Relaxed structures: GeS2

In GeS2, one Ge atom in 8 was replaced by Cu or Au. All runs used one cell of 24 atoms, in which the atoms and the lattice relaxed.

GeS2 (P42/nmc), relaxed in PBEsol+D3(BJ) (GPAW):
{"group": "P4_2/nmc", "origin": 2, "cell": {"a": 3.457, "c": 10.308}, "sites": [["Ge", "2a", 0.25, 0.75, 0.25], ["S", "4d", 0.25, 0.25, 0.1118]]}

GeS2 (P42/nmc), relaxed in SCAN+rVV10 (VASP):
{"group": "P4_2/nmc", "origin": 2, "cell": {"a": 3.477, "c": 10.957}, "sites": [["Ge", "2a", 0.25, 0.75, 0.25], ["S", "4d", 0.25, 0.25, 0.1216]]}

GeS2 (P42/nmc), relaxed in LDA (SIESTA):
{"group": "P4_2/nmc", "origin": 2, "cell": {"a": 3.469, "c": 10.275}, "sites": [["Ge", "2a", 0.25, 0.75, 0.25], ["S", "4d", 0.25, 0.25, 0.1097]]}

Cu substituting for Ge in GeS2 (P42/nmc), 1 in 8, spin-polarized, relaxed in r2SCAN+D3(BJ) (VASP):
{"group": "I-4m2", "cell": {"a": 6.889, "c": 21.964}, "sites": [["Cu", "2a", 0, 0, 0], ["Ge", "2b", 0, 0, 0.5], ["Ge", "4f", 0, 0.5, 0.0042], ["Ge", "8h", 0.2499, 0.2501, 0.25], ["S", "8i", 0, 0.246, 0.0649], ["S", "8i", 0, 0.2498, 0.8144], ["S", "8i", 0, 0.2505, 0.3144], ["S", "8i", 0, 0.2517, 0.5635]]}

Cu substituting for Ge in GeS2 (P42/nmc), 1 in 8, spin-polarized, relaxed in rev-vdW-DF2 (VASP) (doubtful):
{"group": "I-4m2", "cell": {"a": 6.924, "c": 21.772}, "sites": [["Cu", "2a", 0, 0, 0], ["Ge", "2b", 0, 0, 0.5], ["Ge", "4f", 0, 0.5, 0.0056], ["Ge", "8h", 0.2498, 0.2502, 0.75], ["S", "8i", 0, 0.2449, 0.067], ["S", "8i", 0, 0.2494, 0.8162], ["S", "8i", 0, 0.2513, 0.3162], ["S", "8i", 0, 0.2526, 0.5649]]}

Cu substituting for Ge in GeS2 (P42/nmc), 1 in 8, spin-polarized, relaxed in PBEsol+D3(BJ) (GPAW) (doubtful):
{"group": "I-4m2", "cell": {"a": 6.84, "c": 20.433}, "sites": [["Cu", "2a", 0, 0, 0], ["Ge", "2b", 0, 0, 0.5], ["Ge", "4f", 0, 0.5, 0.0059], ["Ge", "8h", 0.2498, 0.2502, 0.75], ["S", "8i", 0, 0.2425, 0.0709], ["S", "8i", 0, 0.249, 0.8206], ["S", "8i", 0, 0.252, 0.3206], ["S", "8i", 0, 0.2534, 0.5688]]}

Cu substituting for Ge in GeS2 (P42/nmc), 1 in 8, spin-polarized, relaxed in SCAN+rVV10 (VASP):
{"group": "I-4m2", "cell": {"a": 6.897, "c": 21.942}, "sites": [["Cu", "2a", 0, 0, 0], ["Ge", "2b", 0, 0, 0.5], ["Ge", "4f", 0, 0.5, 0.004], ["Ge", "8h", 0.2498, 0.2502, 0.25], ["S", "8i", 0, 0.2454, 0.0648], ["S", "8i", 0, 0.2497, 0.8146], ["S", "8i", 0, 0.2507, 0.3145], ["S", "8i", 0, 0.2514, 0.5638]]}

Cu substituting for Ge in GeS2 (P42/nmc), 1 in 8, spin-polarized, relaxed in LDA (SIESTA) (doubtful):
{"group": "I-4m2", "cell": {"a": 6.868, "c": 20.325}, "sites": [["Cu", "2a", 0, 0, 0], ["Ge", "2b", 0, 0, 0.5], ["Ge", "4f", 0, 0.5, 0.006], ["Ge", "8h", 0.25, 0.25, 0.75], ["S", "8i", 0, 0.2413, 0.0715], ["S", "8i", 0, 0.2486, 0.8218], ["S", "8i", 0, 0.2531, 0.3219], ["S", "8i", 0, 0.2532, 0.5699]]}

Au substituting for Ge in GeS2 (P42/nmc), 1 in 8, spin-polarized, relaxed in r2SCAN+D3(BJ) (VASP):
{"group": "F222", "cell": {"a": 8.994, "b": 10.483, "c": 22.546}, "sites": [["Au", "4a", 0, 0, 0], ["Ge", "4b", 0, 0, 0.5], ["Ge", "8h", 0.25, 0.25, 0.5081], ["Ge", "8i", 0.25, 0.0012, 0.75], ["Ge", "8j", 0.0013, 0.25, 0.25], ["S", "16k", 0.0954, 0.1499, 0.9307], ["S", "16k", 0.1244, 0.1255, 0.6871], ["S", "16k", 0.126, 0.1243, 0.1874], ["S", "16k", 0.1456, 0.1158, 0.441]]}

Au substituting for Ge in GeS2 (P42/nmc), 1 in 8, spin-polarized, relaxed in rev-vdW-DF2 (VASP):
{"group": "F222", "cell": {"a": 9.089, "b": 10.531, "c": 22.235}, "sites": [["Au", "4a", 0, 0, 0], ["Ge", "4b", 0, 0, 0.5], ["Ge", "8h", 0.25, 0.25, 0.5082], ["Ge", "8i", 0.25, 0.0012, 0.75], ["Ge", "8j", 0.0011, 0.25, 0.25], ["S", "16k", 0.0954, 0.1497, 0.929], ["S", "16k", 0.1246, 0.1256, 0.6852], ["S", "16k", 0.1258, 0.1242, 0.1856], ["S", "16k", 0.1451, 0.1158, 0.439]]}

Au substituting for Ge in GeS2 (P42/nmc), 1 in 8, spin-polarized, relaxed in PBEsol+D3(BJ) (GPAW) (doubtful: it relaxed to a cell whose proportions differ from the given one's by over 8%):
{"group": "F222", "cell": {"a": 9.216, "b": 10.201, "c": 20.721}, "sites": [["Au", "4a", 0, 0, 0], ["Ge", "4b", 0, 0, 0.5], ["Ge", "8h", 0.25, 0.25, 0.5084], ["Ge", "8i", 0.25, 0.0001, 0.75], ["Ge", "8j", 0.0002, 0.25, 0.75], ["S", "16k", 0.0994, 0.1478, 0.9238], ["S", "16k", 0.1251, 0.1248, 0.1809], ["S", "16k", 0.1256, 0.1251, 0.6804], ["S", "16k", 0.1426, 0.1171, 0.4346]]}

Au substituting for Ge in GeS2 (P42/nmc), 1 in 8, spin-polarized, relaxed in SCAN+rVV10 (VASP):
{"group": "F222", "cell": {"a": 9.022, "b": 10.472, "c": 22.463}, "sites": [["Au", "4a", 0, 0, 0], ["Ge", "4b", 0, 0, 0.5], ["Ge", "8h", 0.25, 0.25, 0.5079], ["Ge", "8i", 0.25, 0.0018, 0.75], ["Ge", "8j", 0.0019, 0.25, 0.25], ["S", "16k", 0.0951, 0.1484, 0.9309], ["S", "16k", 0.124, 0.1258, 0.6868], ["S", "16k", 0.1264, 0.1241, 0.1871], ["S", "16k", 0.1447, 0.116, 0.4405]]}

Au substituting for Ge in GeS2 (P42/nmc), 1 in 8, spin-polarized, relaxed in LDA (SIESTA) (doubtful):
{"group": "F222", "cell": {"a": 9.394, "b": 10.114, "c": 20.56}, "sites": [["Au", "4a", 0, 0, 0], ["Ge", "4b", 0, 0, 0.5], ["Ge", "8h", 0.25, 0.25, 0.5079], ["Ge", "8i", 0.25, 0.0021, 0.25], ["Ge", "8j", 0.0025, 0.25, 0.75], ["S", "16k", 0.1056, 0.1439, 0.9227], ["S", "16k", 0.124, 0.1261, 0.1794], ["S", "16k", 0.1274, 0.1241, 0.6791], ["S", "16k", 0.1377, 0.1199, 0.4327]]}
